Orthorhombic YAgTe2 from first principles

YAgTe2 was derived from YAgSe2 (P212121) by replacing Se by Te.

Method
We optimised the atoms and lattice with plane-wave r2SCAN in our DFT code, keeping the symmetry. For comparison we relaxed it with the hybrid HSE06 (our DFT code) and PBEsol (our DFT code).

Computing times, on virtual CPUs of a shared AMD EPYC server
Method | k-points | One run
r2SCAN (our DFT code) | 6×4×2 | 92 s on 2 CPUs
PBEsol (our DFT code) | 6×4×2 | 2.8 min on 1 CPU
r2SCAN+D3(BJ)-ATM+SOC (our DFT code) | 6×4×2 | 2.8 min on 12 CPUs
HSE06 (our DFT code) | 5×3×2 | 2.7 min on 4 CPUs
DD-r2SCANH (VASP) | 3×2×1 | not given
One run is the wall time to compute the 16-atom cell from scratch, at fixed geometry with those k-points, plus any analysis of its bands, orbitals and charges, which differs between methods. One run of DD-r2SCANH (VASP) leaves out the run for its permittivity. Semilocal runs correct the energies, forces and stresses of HSE06 (our DFT code) for a coarse k-mesh, and a single run's time leaves them out.

Spin-orbit coupling is left out of the properties listed below, though the crystal holds Te. The HSE06 k-mesh is coarse, which can put its gap about 0.05 eV off.

Structure
The crystal is orthorhombic, P212121 (No. 19), with a = 4.584 Å, b = 7.155 Å, c = 14.662 Å. Its sites are Te 4a (0.284, 0.414, 0.2240), 4a (0.221, 0.007, 0.5257); Y 4a (0.786, 0.205, 0.1237); Ag 4a (0.013, 0.209, 0.3657). Y has 6 Te at 3.07 to 3.13 Å; Ag has 4 Te at 2.83 to 2.92 Å.

Stability
At 0 K, r2SCAN finds no imaginary vibration at the zone centre.

Properties
Property | Method and value
Band gap (eV) | r2SCAN gives 0.97, HSE06 gives 1.31, PBEsol gives 0.50
Formation energy (eV/atom) | r2SCAN gives −1.096, HSE06 gives −1.131, PBEsol gives −0.899
Volume per atom (Å³) | r2SCAN gives 30.05, HSE06 gives 30.05, PBEsol gives 28.26
Bulk modulus (GPa) | PBEsol gives 46
Harmonic-mean electron mass (m_e) | r2SCAN gives 0.711, PBEsol gives 0.570
Harmonic-mean hole mass (m_e) | r2SCAN gives 0.43, PBEsol gives 0.40

In r2SCAN the gap is direct; the valence edge is mainly Te p; the conduction edge is mainly Y d. VdW-DF2 in the program VASP disagrees on the volume per atom, giving 33.30 Å³.

Experiment
A sample of this composition has been made, with a cell that fits P-421m (Pöhls et al., 2018).